Relaxed structures: In5AlAs3Sb3

In In5AlAs3Sb3, one In atom in 10 (site 4 of 5) was replaced by Zn, Cd or Pb. All runs used one cell of 24 atoms, in which the atoms and the lattice relaxed.

In5AlAs3Sb3 (Pm), relaxed in r2SCAN (our DFT code):
{"group": "Pm", "cell": {"a": 7.682, "b": 4.421, "c": 10.853, "beta": 90.01}, "sites": [["Al", "1a", 0.3215, 0, 0.4106], ["As", "1b", 0.1804, 0.5, 0.3426], ["As", "1b", 0.499, 0.5, 0.996], ["As", "1b", 0.8329, 0.5, 0.6673], ["In", "1a", 0.6543, 0, 0.0775], ["In", "1a", 0.9909, 0, 0.7455], ["In", "1b", 0.1816, 0.5, 0.095], ["In", "1b", 0.5075, 0.5, 0.7501], ["In", "1b", 0.8453, 0.5, 0.4215], ["Sb", "1a", 0.0023, 0, 0.0035], ["Sb", "1a", 0.331, 0, 0.6544], ["Sb", "1a", 0.6532, 0, 0.3359]]}

In5AlAs3Sb3 (Pm), relaxed in PBEsol (our DFT code):
{"group": "Pm", "cell": {"a": 7.657, "b": 4.4, "c": 10.812, "beta": 90.02}, "sites": [["Al", "1a", 0.3211, 0, 0.4102], ["As", "1b", 0.1798, 0.5, 0.3425], ["As", "1b", 0.4989, 0.5, 0.9961], ["As", "1b", 0.8327, 0.5, 0.6672], ["In", "1a", 0.6547, 0, 0.0776], ["In", "1a", 0.991, 0, 0.7455], ["In", "1b", 0.182, 0.5, 0.0952], ["In", "1b", 0.5077, 0.5, 0.7504], ["In", "1b", 0.8455, 0.5, 0.4215], ["Sb", "1a", 0.0023, 0, 0.0033], ["Sb", "1a", 0.3309, 0, 0.6545], ["Sb", "1a", 0.6533, 0, 0.3359]]}

In5AlAs3Sb3 (Pm), relaxed in N12 (VASP):
{"group": "Pm", "cell": {"a": 7.654, "b": 4.395, "c": 10.807, "beta": 90.03}, "sites": [["Al", "1a", 0.3214, 0, 0.5901], ["As", "1b", 0.1808, 0.5, 0.6572], ["As", "1b", 0.4986, 0.5, 0.0043], ["As", "1b", 0.8331, 0.5, 0.3323], ["In", "1a", 0.6539, 0, 0.9224], ["In", "1a", 0.9916, 0, 0.2543], ["In", "1b", 0.1821, 0.5, 0.9047], ["In", "1b", 0.5078, 0.5, 0.2502], ["In", "1b", 0.8454, 0.5, 0.5777], ["Sb", "1a", 0.0019, 0, 0.9962], ["Sb", "1a", 0.331, 0, 0.3468], ["Sb", "1a", 0.6524, 0, 0.6638]]}

In5AlAs3Sb3 (Pm), relaxed in r2SCAN+rVV10 (our DFT code):
{"group": "Pm", "cell": {"a": 7.647, "b": 4.401, "c": 10.804, "beta": 90.02}, "sites": [["Al", "1a", 0.3212, 0, 0.4104], ["As", "1b", 0.1804, 0.5, 0.3427], ["As", "1b", 0.499, 0.5, 0.996], ["As", "1b", 0.8329, 0.5, 0.6673], ["In", "1a", 0.6543, 0, 0.0775], ["In", "1a", 0.9908, 0, 0.7456], ["In", "1b", 0.1818, 0.5, 0.0952], ["In", "1b", 0.5074, 0.5, 0.7502], ["In", "1b", 0.8455, 0.5, 0.4215], ["Sb", "1a", 0.0024, 0, 0.0035], ["Sb", "1a", 0.3309, 0, 0.6544], ["Sb", "1a", 0.6533, 0, 0.3359]]}

In5AlAs3Sb3 (Pm), relaxed in HSE06 (our DFT code):
{"group": "Pm", "cell": {"a": 7.677, "b": 4.415, "c": 10.856, "beta": 90.01}, "sites": [["Al", "1a", 0.3222, 0, 0.5891], ["As", "1b", 0.1801, 0.5, 0.6577], ["As", "1b", 0.4988, 0.5, 0.0039], ["As", "1b", 0.8328, 0.5, 0.3328], ["In", "1a", 0.6545, 0, 0.9224], ["In", "1a", 0.991, 0, 0.2545], ["In", "1b", 0.1812, 0.5, 0.9052], ["In", "1b", 0.5074, 0.5, 0.2498], ["In", "1b", 0.8452, 0.5, 0.5785], ["Sb", "1a", 0.0022, 0, 0.9967], ["Sb", "1a", 0.3311, 0, 0.3452], ["Sb", "1a", 0.6537, 0, 0.6642]]}

Zn substituting for In (site 4 of 5) in In5AlAs3Sb3 (Pm), 1 in 10, relaxed in r2SCAN (our DFT code):
24
Lattice="0 -8.6747 0 7.6644 -4.3373 0.0242 0.0342 4.3373 10.8431" pbc="T T T"
As 3.851 -6.514 0.069
As 3.851 -2.16 0.069
Sb 7.648 -4.337 0.186
In 3.748 -6.459 2.736
In 3.748 -2.216 2.736
In 0.102 -4.337 2.782
Zn 0.105 0 2.786
As 1.236 -6.603 3.56
As 1.236 -2.072 3.56
Sb 5.298 -4.337 3.722
Sb 5.139 -8.675 3.757
In 1.194 -6.507 6.205
In 1.194 -2.167 6.205
Al 5.221 -8.675 6.4
Al 5.219 -4.337 6.374
As 6.317 -6.508 7.155
Sb 2.679 -4.337 7.206
As 6.317 -2.166 7.155
Sb 2.681 0 7.214
In 6.316 -6.556 9.83
In 6.316 -2.119 9.83
In 2.62 -4.337 10.01
In 2.675 0 10.009
Sb 7.677 -4.337 10.851

Zn substituting for In (site 4 of 5) in In5AlAs3Sb3 (Pm), 1 in 10, relaxed in PBEsol (our DFT code):
24
Lattice="0 -8.6291 0 7.6335 -4.3146 0.0194 0.0275 4.3146 10.8001" pbc="T T T"
As 3.841 -6.482 0.069
As 3.841 -2.147 0.069
Sb 7.62 -4.315 0.191
In 3.726 -6.421 2.725
In 3.726 -2.208 2.725
In 0.096 -4.315 2.77
Zn 0.1 0 2.778
As 1.224 -6.572 3.543
As 1.224 -2.057 3.543
Sb 5.113 -8.629 3.734
Sb 5.281 -4.315 3.701
In 1.184 -6.473 6.177
In 1.184 -2.156 6.177
Al 5.191 -4.315 6.344
Al 5.195 -8.629 6.371
As 6.292 -6.473 7.122
As 6.292 -2.156 7.122
Sb 2.661 -4.315 7.177
Sb 2.664 0 7.185
In 6.287 -6.525 9.784
In 6.287 -2.105 9.784
In 2.6 -4.315 9.968
In 2.661 0 9.969
Sb 7.642 -4.315 10.805

Zn substituting for In (site 4 of 5) in In5AlAs3Sb3 (Pm), 1 in 10, relaxed in N12 (VASP):
24
Lattice="0 -8.6258 0 7.6345 -4.3129 0.0271 0.0384 4.3129 10.7954" pbc="T T T"
As 3.837 -6.479 0.074
As 3.837 -2.147 0.074
Sb 7.618 -4.313 0.176
In 3.731 -6.423 2.73
In 3.731 -2.203 2.73
In 0.1 -4.313 2.776
Zn 0.105 0 2.768
As 1.233 -6.563 3.547
As 1.233 -2.063 3.547
Sb 5.279 -4.313 3.713
Sb 5.12 -8.626 3.759
In 1.193 -6.469 6.176
In 1.193 -2.157 6.176
Al 5.201 -4.313 6.341
Al 5.203 -8.626 6.382
As 6.29 -6.469 7.119
As 6.29 -2.156 7.119
Sb 2.683 -4.313 7.172
Sb 2.681 0 7.185
In 6.29 -6.516 9.783
In 6.29 -2.11 9.783
In 2.617 -4.313 9.964
In 2.671 0 9.97
Sb 7.652 -4.313 10.81

Zn substituting for In (site 4 of 5) in In5AlAs3Sb3 (Pm), 1 in 10, relaxed in r2SCAN+rVV10 (our DFT code):
24
Lattice="0 -8.6305 0 7.6344 -4.3153 0.0244 0.0344 4.3153 10.8024" pbc="T T T"
As 3.838 -6.482 0.071
As 3.838 -2.148 0.071
Sb 7.618 -4.315 0.19
In 3.732 -6.424 2.725
In 3.732 -2.206 2.725
In 0.102 -4.315 2.771
Zn 0.105 0 2.777
As 1.232 -6.571 3.546
As 1.232 -2.06 3.546
Sb 5.119 -8.631 3.742
Sb 5.281 -4.315 3.709
In 1.187 -6.474 6.18
In 1.187 -2.156 6.18
Al 5.2 -8.631 6.376
Al 5.198 -4.315 6.352
As 6.293 -6.475 7.127
As 6.293 -2.155 7.127
Sb 2.668 -4.315 7.18
Sb 2.67 0 7.189
In 6.291 -6.524 9.79
In 6.291 -2.106 9.79
In 2.607 -4.315 9.973
In 2.665 0 9.973
Sb 7.646 -4.315 10.811

Zn substituting for In (site 4 of 5) in In5AlAs3Sb3 (Pm), 1 in 10, relaxed in HSE06 (our DFT code):
24
Lattice="0 -8.7367 0 7.6409 -4.3683 0.0272 0.0384 4.3683 10.8242" pbc="T T T"
As 3.832 -6.56 0.067
As 3.832 -2.177 0.067
Sb 7.612 -4.368 0.163
In 3.743 -6.509 2.738
In 3.743 -2.228 2.738
In 0.112 -4.368 2.781
Zn 0.115 0 2.782
As 1.234 -6.637 3.56
As 1.234 -2.099 3.56
Sb 5.119 -8.737 3.744
Sb 5.262 -4.368 3.712
In 1.203 -6.552 6.206
In 1.203 -2.185 6.206
Al 5.207 -8.737 6.39
Al 5.208 -4.368 6.365
As 6.298 -6.555 7.143
As 6.298 -2.182 7.143
Sb 2.667 -4.368 7.19
Sb 2.665 0 7.196
In 6.307 -6.595 9.82
In 6.307 -2.141 9.82
In 2.624 -4.368 9.998
In 2.675 0 9.994
Sb 7.651 -4.368 10.832

Cd substituting for In (site 4 of 5) in In5AlAs3Sb3 (Pm), 1 in 10, relaxed in r2SCAN (our DFT code):
24
Lattice="0 -8.8095 0 7.6704 -4.4047 0.0445 0.0629 4.4047 10.8741" pbc="T T T"
Sb 7.608 -4.405 0.044
As 3.834 -6.609 0.078
As 3.834 -2.201 0.078
In 3.784 -6.574 2.751
In 0.115 -4.405 2.79
In 3.784 -2.236 2.751
Cd 0.147 0 2.767
As 1.294 -6.606 3.632
As 1.294 -2.204 3.632
Sb 5.143 -8.809 3.773
Sb 5.201 -4.405 3.772
In 1.236 -6.59 6.275
In 1.236 -2.22 6.275
Al 5.239 -8.809 6.426
Al 5.251 -4.405 6.415
As 6.331 -6.606 7.17
As 6.331 -2.204 7.17
Sb 2.691 0 7.24
Sb 2.712 -4.405 7.266
In 6.333 -6.619 9.851
In 6.333 -2.19 9.851
In 2.699 0 10.049
In 2.676 -4.405 10.07
Sb 7.693 -4.405 10.899

Cd substituting for In (site 4 of 5) in In5AlAs3Sb3 (Pm), 1 in 10, relaxed in PBEsol (our DFT code):
24
Lattice="0 -8.7671 0 7.639 -4.3836 0.0499 0.0706 4.3836 10.8236" pbc="T T T"
As 3.816 -6.578 0.081
Sb 7.576 -4.384 0.062
As 3.816 -2.19 0.081
In 3.768 -6.54 2.74
In 3.768 -2.228 2.74
In 0.115 -4.384 2.776
Cd 0.146 0 2.755
As 1.285 -6.583 3.611
As 1.285 -2.185 3.611
Sb 5.121 -8.767 3.757
Sb 5.191 -4.384 3.754
In 1.238 -6.557 6.245
In 1.238 -2.21 6.245
Al 5.229 -8.767 6.404
Al 5.242 -4.384 6.392
As 6.316 -6.575 7.143
As 6.316 -2.192 7.143
Sb 2.709 -4.384 7.233
Sb 2.685 0 7.208
In 6.313 -6.589 9.809
In 6.313 -2.178 9.809
In 2.67 -4.384 10.024
In 2.694 0 10.004
Sb 7.667 -4.384 10.855

Cd substituting for In (site 4 of 5) in In5AlAs3Sb3 (Pm), 1 in 10, relaxed in N12 (VASP):
24
Lattice="0 -8.7583 0 7.6431 -4.3792 0.0512 0.0724 4.3792 10.8225" pbc="T T T"
As 3.821 -6.571 0.082
As 3.821 -2.187 0.082
In 3.769 -6.537 2.742
In 3.769 -2.221 2.742
Cd 0.141 0 2.747
In 0.112 -4.379 2.782
As 1.29 -6.57 3.613
As 1.29 -2.188 3.613
Sb 5.126 -8.758 3.776
Sb 5.183 -4.379 3.768
In 1.239 -6.552 6.242
In 1.239 -2.206 6.242
Al 5.231 -8.758 6.41
Al 5.244 -4.379 6.391
As 6.312 -6.566 7.138
As 6.312 -2.192 7.138
Sb 2.721 -4.379 7.227
Sb 2.698 0 7.21
In 6.315 -6.579 9.806
In 6.315 -2.179 9.806
In 2.681 -4.379 10.02
In 2.699 0 10.007
Sb 7.676 -4.379 10.857
Sb 7.657 0 10.867

Cd substituting for In (site 4 of 5) in In5AlAs3Sb3 (Pm), 1 in 10, relaxed in r2SCAN+rVV10 (our DFT code):
24
Lattice="0 -8.7657 0 7.6369 -4.3828 0.0477 0.0675 4.3828 10.8247" pbc="T T T"
As 3.816 -6.576 0.08
Sb 7.571 -4.383 0.052
As 3.816 -2.19 0.08
In 3.77 -6.539 2.739
In 3.77 -2.227 2.739
In 0.114 -4.383 2.775
Cd 0.154 0 2.756
As 1.291 -6.572 3.615
As 1.291 -2.193 3.615
Sb 5.12 -8.766 3.757
Sb 5.187 -4.383 3.756
In 1.233 -6.555 6.248
In 1.233 -2.21 6.248
Al 5.221 -8.766 6.4
Al 5.235 -4.383 6.39
As 6.307 -6.574 7.139
As 6.307 -2.192 7.139
Sb 2.705 -4.383 7.237
Sb 2.682 0 7.209
In 6.307 -6.587 9.806
In 6.307 -2.179 9.806
In 2.666 -4.383 10.029
In 2.69 0 10.005
Sb 7.661 -4.383 10.851

Cd substituting for In (site 4 of 5) in In5AlAs3Sb3 (Pm), 1 in 10, relaxed in HSE06 (our DFT code):
24
Lattice="0 -8.8064 0 7.6711 -4.4032 0.0264 0.0372 4.4032 10.8679" pbc="T T T"
As 3.84 -6.607 0.065
As 3.84 -2.2 0.065
In 3.771 -6.569 2.74
In 3.771 -2.238 2.74
In 0.106 -4.403 2.789
Cd 0.128 0 2.767
As 1.29 -6.602 3.627
As 1.29 -2.204 3.627
Sb 5.138 -8.806 3.755
Sb 5.197 -4.403 3.758
In 1.22 -6.588 6.271
In 1.22 -2.218 6.271
Al 5.221 -8.806 6.411
Al 5.223 -4.403 6.4
As 6.318 -6.603 7.154
As 6.318 -2.203 7.154
Sb 2.673 0 7.227
Sb 2.691 -4.403 7.253
In 6.314 -6.618 9.837
In 6.314 -2.189 9.837
In 2.675 0 10.036
In 2.65 -4.403 10.054
Sb 7.673 -4.403 10.874
Sb 7.657 0 10.888

Pb substituting for In (site 4 of 5) in In5AlAs3Sb3 (Pm), 1 in 10, relaxed in r2SCAN (our DFT code):
24
Lattice="0 -8.9175 0 7.7096 -4.4588 0.0091 0.0129 4.4588 10.9209" pbc="T T T"
As 3.847 -6.678 0.047
As 3.847 -2.24 0.047
In 3.818 -6.681 2.717
In 3.818 -2.236 2.717
In 0.039 -4.459 2.765
Pb 0.143 0 2.786
As 1.342 -6.569 3.684
As 1.342 -2.348 3.684
Sb 5.137 -8.918 3.781
Sb 5.121 -4.459 3.804
Al 5.231 -8.918 6.442
In 1.207 -6.667 6.354
Al 5.25 -4.459 6.449
In 1.207 -2.251 6.354
As 6.322 -6.689 7.174
As 6.322 -2.229 7.174
Sb 2.704 -4.459 7.284
Sb 2.672 0 7.251
In 6.294 -6.668 9.869
In 6.294 -2.249 9.869
In 2.693 -4.459 10.09
In 2.662 0 10.068
Sb 7.684 -8.918 10.785
Sb 7.687 -4.459 10.887

Pb substituting for In (site 4 of 5) in In5AlAs3Sb3 (Pm), 1 in 10, relaxed in PBEsol (our DFT code):
24
Lattice="0 -8.8794 0 7.6875 -4.4397 -0.0011 -0.0015 4.4397 10.8507" pbc="T T T"
As 3.847 -6.65 0.031
As 3.847 -2.23 0.031
In 3.803 -6.683 2.684
In 0.059 -4.44 2.75
In 3.803 -2.197 2.684
Pb 0.053 0 2.772
As 1.33 -6.584 3.647
As 1.33 -2.295 3.647
Sb 5.146 -8.879 3.76
Sb 5.031 -4.44 3.799
In 1.189 -6.653 6.312
In 1.189 -2.227 6.312
Al 5.221 -8.879 6.417
Al 5.23 -4.44 6.441
As 6.3 -6.66 7.119
As 6.3 -2.219 7.119
Sb 2.671 -4.44 7.209
Sb 2.662 0 7.191
In 6.275 -6.639 9.8
In 6.275 -2.241 9.8
In 2.686 -4.44 10.009
In 2.649 0 9.994
Sb 7.667 -8.879 10.713
Sb 7.666 -4.44 10.807

Pb substituting for In (site 4 of 5) in In5AlAs3Sb3 (Pm), 1 in 10, relaxed in N12 (VASP):
24
Lattice="0 -8.8691 0 7.6892 -4.4346 0.0025 0.0036 4.4346 10.8489" pbc="T T T"
As 3.853 -6.644 0.041
As 3.853 -2.226 0.041
In 3.803 -6.677 2.696
In 3.803 -2.193 2.696
In 0.056 -4.435 2.752
Pb 0.051 0 2.76
As 1.329 -6.578 3.645
As 1.329 -2.292 3.645
Sb 5.148 -8.869 3.78
Sb 5.033 -4.435 3.808
In 1.194 -6.646 6.307
In 1.194 -2.223 6.307
Al 5.221 -8.869 6.424
Al 5.23 -4.435 6.432
As 6.295 -6.65 7.114
As 6.295 -2.219 7.114
Sb 2.685 -4.435 7.203
Sb 2.675 0 7.195
In 6.28 -6.628 9.797
In 6.28 -2.241 9.797
In 2.7 -4.435 10.005
In 2.66 0 10.001
Sb 7.678 -8.869 10.696
Sb 7.674 -4.435 10.809

Pb substituting for In (site 4 of 5) in In5AlAs3Sb3 (Pm), 1 in 10, relaxed in r2SCAN+rVV10 (our DFT code):
24
Lattice="0 -8.8775 0 7.6713 -4.4387 0.0089 0.0126 4.4387 10.8699" pbc="T T T"
As 3.823 -6.646 0.047
As 3.823 -2.231 0.047
In 3.801 -6.644 2.703
In 0.027 -4.439 2.747
In 3.801 -2.234 2.703
Pb 0.165 0 2.775
As 1.338 -6.528 3.669
As 1.338 -2.349 3.669
Sb 5.101 -8.877 3.764
Sb 5.116 -4.439 3.782
In 1.199 -6.634 6.327
In 1.199 -2.244 6.327
Al 5.206 -8.877 6.414
Al 5.229 -4.439 6.417
As 6.289 -6.66 7.14
As 6.289 -2.217 7.14
Sb 2.655 0 7.214
Sb 2.695 -4.439 7.252
In 6.257 -6.64 9.821
In 6.257 -2.238 9.821
In 2.677 -4.439 10.046
In 2.645 0 10.02
Sb 7.642 -8.877 10.738
Sb 7.644 -4.439 10.832

Pb substituting for In (site 4 of 5) in In5AlAs3Sb3 (Pm), 1 in 10, relaxed in HSE06 (our DFT code):
24
Lattice="0 -8.9219 0 7.7012 -4.461 0.0148 0.021 4.461 10.9034" pbc="T T T"
As 3.842 -6.684 0.044
As 3.842 -2.238 0.044
In 3.819 -6.69 2.712
In 3.819 -2.232 2.712
In 0.054 -4.461 2.761
Pb 0.128 0 2.802
As 1.344 -6.58 3.673
As 1.344 -2.342 3.673
Sb 5.142 -8.922 3.773
Sb 5.098 -4.461 3.797
In 1.217 -6.668 6.343
In 1.217 -2.254 6.343
Al 5.232 -8.922 6.435
Al 5.246 -4.461 6.444
As 6.324 -6.692 7.167
As 6.324 -2.23 7.167
Sb 2.672 0 7.235
Sb 2.702 -4.461 7.278
In 6.302 -6.673 9.86
In 6.302 -2.249 9.86
In 2.687 -4.461 10.079
In 2.669 0 10.05
Sb 7.674 -8.922 10.797
Sb 7.689 -4.461 10.874
